Relaxed structures: Nb3Au2

In Nb3Au2, one Au atom in 10 was replaced by Cu, Ag or Pt. All runs used one cell of 25 atoms, in which the atoms and the lattice relaxed.

Cu substituting for Au in Nb3Au2 (I4/mmm), 1 in 10, relaxed in r2SCAN:
{"group": "I4", "cell": {"a": 7.579, "c": 15.231}, "sites": [["Au", "2a", 0, 0, 0.399], ["Au", "8c", 0.0977, 0.6974, 0.5003], ["Au", "8c", 0.0982, 0.7118, 0.9017], ["Cu", "2a", 0, 0, 0.001], ["Nb", "2a", 0, 0, 0.1981], ["Nb", "2a", 0, 0, 0.5993], ["Nb", "2a", 0, 0, 0.7978], ["Nb", "8c", 0.0981, 0.6977, 0.3008], ["Nb", "8c", 0.0997, 0.6995, 0.6998], ["Nb", "8c", 0.0998, 0.7054, 0.0986]]}

Cu substituting for Au in Nb3Au2 (I4/mmm), 1 in 10, relaxed in PBEsol:
{"group": "I4", "cell": {"a": 7.516, "c": 15.107}, "sites": [["Au", "2a", 0, 0, 0.3994], ["Au", "8c", 0.0971, 0.6972, 0.5], ["Au", "8c", 0.0985, 0.7118, 0.9019], ["Cu", "2a", 0, 0, 0.0008], ["Nb", "2a", 0, 0, 0.1984], ["Nb", "2a", 0, 0, 0.5993], ["Nb", "2a", 0, 0, 0.7977], ["Nb", "8c", 0.0978, 0.6976, 0.3008], ["Nb", "8c", 0.0997, 0.6995, 0.6997], ["Nb", "8c", 0.0999, 0.7056, 0.0988]]}

Cu substituting for Au in Nb3Au2 (I4/mmm), 1 in 10, relaxed in r2SCAN+SOC:
{"group": "I4", "cell": {"a": 7.576, "c": 15.195}, "sites": [["Au", "2a", 0, 0, 0.3993], ["Au", "8c", 0.0981, 0.6971, 0.5001], ["Au", "8c", 0.0981, 0.7116, 0.9018], ["Cu", "2a", 0, 0, 0.0005], ["Nb", "2a", 0, 0, 0.198], ["Nb", "2a", 0, 0, 0.5985], ["Nb", "2a", 0, 0, 0.7983], ["Nb", "8c", 0.0982, 0.6978, 0.3016], ["Nb", "8c", 0.0996, 0.6995, 0.6998], ["Nb", "8c", 0.1, 0.7051, 0.098]]}

Cu substituting for Au in Nb3Au2 (I4/mmm), 1 in 10, relaxed in HSE06:
{"group": "I4", "cell": {"a": 7.546, "c": 15.242}, "sites": [["Au", "2a", 0, 0, 0.3991], ["Au", "8c", 0.0982, 0.6977, 0.5003], ["Au", "8c", 0.0983, 0.7107, 0.9015], ["Cu", "2a", 0, 0, 0.0006], ["Nb", "2a", 0, 0, 0.1983], ["Nb", "2a", 0, 0, 0.6], ["Nb", "2a", 0, 0, 0.7971], ["Nb", "8c", 0.0984, 0.6978, 0.3003], ["Nb", "8c", 0.0997, 0.6995, 0.6998], ["Nb", "8c", 0.0999, 0.7047, 0.0994]]}

Ag substituting for Au in Nb3Au2 (I4/mmm), 1 in 10, relaxed in r2SCAN:
{"group": "I4", "cell": {"a": 7.594, "c": 15.337}, "sites": [["Ag", "2a", 0, 0, 0.9973], ["Au", "2a", 0, 0, 0.3996], ["Au", "8c", 0.0996, 0.6999, 0.8994], ["Au", "8c", 0.1028, 0.6991, 0.501], ["Nb", "2a", 0, 0, 0.1993], ["Nb", "2a", 0, 0, 0.5996], ["Nb", "2a", 0, 0, 0.798], ["Nb", "8c", 0.0996, 0.6999, 0.7001], ["Nb", "8c", 0.1003, 0.6994, 0.1007], ["Nb", "8c", 0.1008, 0.7001, 0.3003]]}

Ag substituting for Au in Nb3Au2 (I4/mmm), 1 in 10, relaxed in PBEsol:
{"group": "I4", "cell": {"a": 7.532, "c": 15.199}, "sites": [["Ag", "2a", 0, 0, 0.9975], ["Au", "2a", 0, 0, 0.4], ["Au", "8c", 0.0997, 0.7002, 0.8997], ["Au", "8c", 0.1021, 0.699, 0.5006], ["Nb", "2a", 0, 0, 0.1994], ["Nb", "2a", 0, 0, 0.5997], ["Nb", "2a", 0, 0, 0.7982], ["Nb", "8c", 0.0995, 0.6999, 0.7001], ["Nb", "8c", 0.1003, 0.6996, 0.1007], ["Nb", "8c", 0.1006, 0.7001, 0.3003]]}

Ag substituting for Au in Nb3Au2 (I4/mmm), 1 in 10, relaxed in r2SCAN+SOC:
{"group": "I4", "cell": {"a": 7.592, "c": 15.298}, "sites": [["Ag", "2a", 0, 0, 0.9971], ["Au", "2a", 0, 0, 0.3998], ["Au", "8c", 0.0995, 0.6996, 0.8995], ["Au", "8c", 0.1032, 0.699, 0.5008], ["Nb", "2a", 0, 0, 0.1993], ["Nb", "2a", 0, 0, 0.5988], ["Nb", "2a", 0, 0, 0.7985], ["Nb", "8c", 0.0995, 0.6999, 0.7001], ["Nb", "8c", 0.1004, 0.6992, 0.1001], ["Nb", "8c", 0.101, 0.7001, 0.3011]]}

Ag substituting for Au in Nb3Au2 (I4/mmm), 1 in 10, relaxed in HSE06:
{"group": "I4", "cell": {"a": 7.559, "c": 15.35}, "sites": [["Ag", "2a", 0, 0, 0.9975], ["Au", "2a", 0, 0, 0.3994], ["Au", "8c", 0.0996, 0.6995, 0.8992], ["Au", "8c", 0.1026, 0.6994, 0.5011], ["Nb", "2a", 0, 0, 0.1994], ["Nb", "2a", 0, 0, 0.6003], ["Nb", "2a", 0, 0, 0.7975], ["Nb", "8c", 0.0996, 0.6999, 0.7001], ["Nb", "8c", 0.1002, 0.6993, 0.1013], ["Nb", "8c", 0.1009, 0.7001, 0.2997]]}

Pt substituting for Au in Nb3Au2 (I4/mmm), 1 in 10, relaxed in r2SCAN:
{"group": "I4", "cell": {"a": 7.592, "c": 15.295}, "sites": [["Au", "2a", 0, 0, 0.3997], ["Au", "8c", 0.097, 0.6991, 0.5005], ["Au", "8c", 0.1002, 0.7035, 0.8994], ["Nb", "2a", 0, 0, 0.2021], ["Nb", "2a", 0, 0, 0.5995], ["Nb", "2a", 0, 0, 0.8017], ["Nb", "8c", 0.0989, 0.705, 0.0979], ["Nb", "8c", 0.099, 0.6992, 0.3002], ["Nb", "8c", 0.0999, 0.6999, 0.6996], ["Pt", "2a", 0, 0, 0.0063]]}

Pt substituting for Au in Nb3Au2 (I4/mmm), 1 in 10, relaxed in PBEsol:
{"group": "I4", "cell": {"a": 7.53, "c": 15.165}, "sites": [["Au", "2a", 0, 0, 0.4], ["Au", "8c", 0.0974, 0.6991, 0.5002], ["Au", "8c", 0.1002, 0.703, 0.8997], ["Nb", "2a", 0, 0, 0.2018], ["Nb", "2a", 0, 0, 0.5998], ["Nb", "2a", 0, 0, 0.8017], ["Nb", "8c", 0.0989, 0.7048, 0.0982], ["Nb", "8c", 0.0992, 0.6992, 0.3001], ["Nb", "8c", 0.1002, 0.6998, 0.6997], ["Pt", "2a", 0, 0, 0.0051]]}

Pt substituting for Au in Nb3Au2 (I4/mmm), 1 in 10, relaxed in r2SCAN+SOC:
{"group": "I4", "cell": {"a": 7.59, "c": 15.253}, "sites": [["Au", "2a", 0, 0, 0.4], ["Au", "8c", 0.0972, 0.6991, 0.5003], ["Au", "8c", 0.1003, 0.703, 0.8996], ["Nb", "2a", 0, 0, 0.2021], ["Nb", "2a", 0, 0, 0.5988], ["Nb", "2a", 0, 0, 0.8025], ["Nb", "8c", 0.0989, 0.705, 0.0973], ["Nb", "8c", 0.0991, 0.6993, 0.3009], ["Nb", "8c", 0.1001, 0.6999, 0.6997], ["Pt", "2a", 0, 0, 0.0055]]}

Pt substituting for Au in Nb3Au2 (I4/mmm), 1 in 10, relaxed in HSE06:
{"group": "I4", "cell": {"a": 7.555, "c": 15.302}, "sites": [["Au", "2a", 0, 0, 0.3998], ["Au", "8c", 0.097, 0.6988, 0.5005], ["Au", "8c", 0.1002, 0.7035, 0.8994], ["Nb", "2a", 0, 0, 0.2023], ["Nb", "2a", 0, 0, 0.5999], ["Nb", "2a", 0, 0, 0.8012], ["Nb", "8c", 0.0988, 0.7053, 0.0984], ["Nb", "8c", 0.099, 0.6992, 0.2997], ["Nb", "8c", 0.1, 0.6999, 0.6996], ["Pt", "2a", 0, 0, 0.0065]]}
